Relaxed structures: IrCo2Pt3

The amount of Pd in IrCo2Pt3 was varied, by putting it in place of one Pt atom (next to 3 Co, 3 Ir and 6 Pt) in cells of 24 and 12 atoms. In each cell the atoms and the lattice relaxed.

IrCo2Pt3 (P-3m1), spin-polarized, relaxed in r2SCAN (VASP):
{"group": "P-3m1", "cell": {"a": 2.713, "c": 13.095}, "sites": [["Co", "2d", "1/3", "2/3", 0.6634], ["Ir", "1a", 0, 0, 0], ["Pt", "1b", 0, 0, 0.5], ["Pt", "2d", "1/3", "2/3", 0.1768]]}

Pd substituting for Pt (next to 3 Co, 3 Ir and 6 Pt) in IrCo2Pt3 (P-3m1), 8.33% Pd, spin-polarized, relaxed in PBEsol (VASP):
{"group": "P3m1", "cell": {"a": 5.382, "c": 12.954}, "sites": [["Co", "1a", 0, 0, 0.3374], ["Co", "1b", "1/3", "2/3", 0.6645], ["Co", "3d", 0.0048, 0.5024, 0.3367], ["Co", "3d", 0.3424, 0.1712, 0.6631], ["Ir", "1c", "2/3", "1/3", 0.9991], ["Ir", "3d", 0.1663, 0.3327, 0.9997], ["Pd", "1a", 0, 0, 0.8215], ["Pt", "1b", "1/3", "2/3", 0.1765], ["Pt", "1c", "2/3", "1/3", 0.4985], ["Pt", "3d", 0, 0.5, 0.8233], ["Pt", "3d", 0.1666, 0.3332, 0.5008], ["Pt", "3d", 0.3334, 0.1667, 0.1773]]}

Pd substituting for Pt (next to 3 Co, 3 Ir and 6 Pt) in IrCo2Pt3 (P-3m1), 16.7% Pd, spin-polarized, relaxed in PBEsol (VASP):
12
Lattice="2.6889 0 0 -1.3444 2.3286 0 0 0 25.9117" pbc="T T T"
Ir 0 0 0.002
Pt 0 1.552 2.304
Co 1.344 0.776 4.376
Pt 0 0 6.493
Co 0 1.552 8.609
Pd 1.344 0.776 10.67
Ir 0 0 12.936
Pt 0 1.552 15.237
Co 1.344 0.776 17.309
Pt 0 0 19.425
Co 0 1.552 21.541
Pt 1.344 0.776 23.613
